Relaxed structures: Pd2AlSn

In Pd2AlSn, every Sn atom was replaced by Si, Ge or Pb. Each began in the structure of Pd2AlSn, and the atoms and the lattice relaxed within its symmetry.

Pd2AlSn (P21/c), relaxed in r2SCAN:
{"group": "P2_1/c", "cell": {"a": 7.037, "b": 6.609, "c": 5.971, "beta": 90.16}, "sites": [["Al", "4e", 0.3836, 0.5537, 0.1858], ["Pd", "4e", 0.1631, 0.6981, 0.4901], ["Pd", "4e", 0.4023, 0.1941, 0.005], ["Sn", "4e", 0.1244, 0.0887, 0.3025]]}

Pd2AlSn (P21/c), relaxed in PBEsol:
{"group": "P2_1/c", "cell": {"a": 6.99, "b": 6.548, "c": 5.964, "beta": 90.21}, "sites": [["Al", "4e", 0.3834, 0.5531, 0.185], ["Pd", "4e", 0.1639, 0.696, 0.4896], ["Pd", "4e", 0.4023, 0.1929, 0.0058], ["Sn", "4e", 0.1233, 0.0906, 0.3028]]}

Pd2AlSn (P21/c), relaxed in HSE06:
{"group": "P2_1/c", "cell": {"a": 7.005, "b": 6.595, "c": 5.981, "beta": 90.14}, "sites": [["Al", "4e", 0.3837, 0.5541, 0.1877], ["Pd", "4e", 0.1619, 0.6973, 0.4905], ["Pd", "4e", 0.4016, 0.1943, 0.0052], ["Sn", "4e", 0.1242, 0.0885, 0.3028]]}

Pd2AlSi (P21/c), relaxed in PBEsol:
{"group": "P2_1/c", "cell": {"a": 6.692, "b": 6.292, "c": 5.64, "beta": 90.03}, "sites": [["Al", "4e", 0.3794, 0.5862, 0.187], ["Pd", "4e", 0.1022, 0.6944, 0.4938], ["Pd", "4e", 0.3507, 0.19, 0.008], ["Si", "4e", 0.1308, 0.0531, 0.3237]]}

Pd2AlSi (P21/c), relaxed in HSE06:
{"group": "P2_1/c", "cell": {"a": 6.664, "b": 6.334, "c": 5.661, "beta": 90.02}, "sites": [["Al", "4e", 0.3789, 0.5834, 0.1878], ["Pd", "4e", 0.1034, 0.6951, 0.4958], ["Pd", "4e", 0.3525, 0.1911, 0.0077], ["Si", "4e", 0.131, 0.0528, 0.3233]]}

Pd2AlGe (P21/c), relaxed in PBEsol:
{"group": "P2_1/c", "cell": {"a": 6.678, "b": 6.409, "c": 5.779, "beta": 90.14}, "sites": [["Al", "4e", 0.3759, 0.5736, 0.1861], ["Ge", "4e", 0.1333, 0.0609, 0.3186], ["Pd", "4e", 0.1178, 0.6912, 0.4935], ["Pd", "4e", 0.3729, 0.1904, 0.0054]]}

Pd2AlGe (P21/c), relaxed in HSE06:
{"group": "P2_1/c", "cell": {"a": 6.641, "b": 6.474, "c": 5.807, "beta": 90.15}, "sites": [["Al", "4e", 0.3755, 0.5716, 0.188], ["Ge", "4e", 0.1347, 0.0589, 0.3179], ["Pd", "4e", 0.1181, 0.6924, 0.4954], ["Pd", "4e", 0.3743, 0.1917, 0.0043]]}

Pd2AlPb (P21/c), relaxed in PBEsol:
{"group": "P2_1/c", "cell": {"a": 7.246, "b": 6.569, "c": 6.039, "beta": 90.54}, "sites": [["Al", "4e", 0.3919, 0.5501, 0.1859], ["Pb", "4e", 0.1147, 0.1023, 0.2931], ["Pd", "4e", 0.1887, 0.6988, 0.4861], ["Pd", "4e", 0.4081, 0.194, 0.0056]]}

Pd2AlPb (P21/c), relaxed in HSE06:
{"group": "P2_1/c", "cell": {"a": 7.293, "b": 6.596, "c": 6.067, "beta": 90.38}, "sites": [["Al", "4e", 0.3934, 0.5518, 0.1891], ["Pb", "4e", 0.1149, 0.102, 0.2924], ["Pd", "4e", 0.1883, 0.7008, 0.4868], ["Pd", "4e", 0.4071, 0.1958, 0.0052]]}

Pd2AlGe (P21/c), held on the lattice of Pd2AlSn, relaxed in r2SCAN:
{"group": "P2_1/c", "cell": {"a": 7.036, "b": 6.609, "c": 5.972, "beta": 90.16}, "sites": [["Al", "4e", 0.3766, 0.5778, 0.1916], ["Ge", "4e", 0.1335, 0.0631, 0.3141], ["Pd", "4e", 0.1196, 0.696, 0.5005], ["Pd", "4e", 0.3731, 0.195, 0.0007]]}

Pd2AlGe (P21/c), held on the lattice of Pd2AlSn, relaxed in PBEsol:
{"group": "P2_1/c", "cell": {"a": 6.989, "b": 6.55, "c": 5.964, "beta": 90.2}, "sites": [["Al", "4e", 0.3768, 0.5805, 0.1923], ["Ge", "4e", 0.1331, 0.0628, 0.3132], ["Pd", "4e", 0.116, 0.6945, 0.497], ["Pd", "4e", 0.3697, 0.1926, 0.0017]]}

Pd2AlGe (P21/c), held on the lattice of Pd2AlSn, relaxed in HSE06:
{"group": "P2_1/c", "cell": {"a": 7.004, "b": 6.594, "c": 5.983, "beta": 90.14}, "sites": [["Al", "4e", 0.3761, 0.5793, 0.1937], ["Ge", "4e", 0.1346, 0.0614, 0.3138], ["Pd", "4e", 0.117, 0.6957, 0.4997], ["Pd", "4e", 0.3717, 0.1939, 0.0008]]}
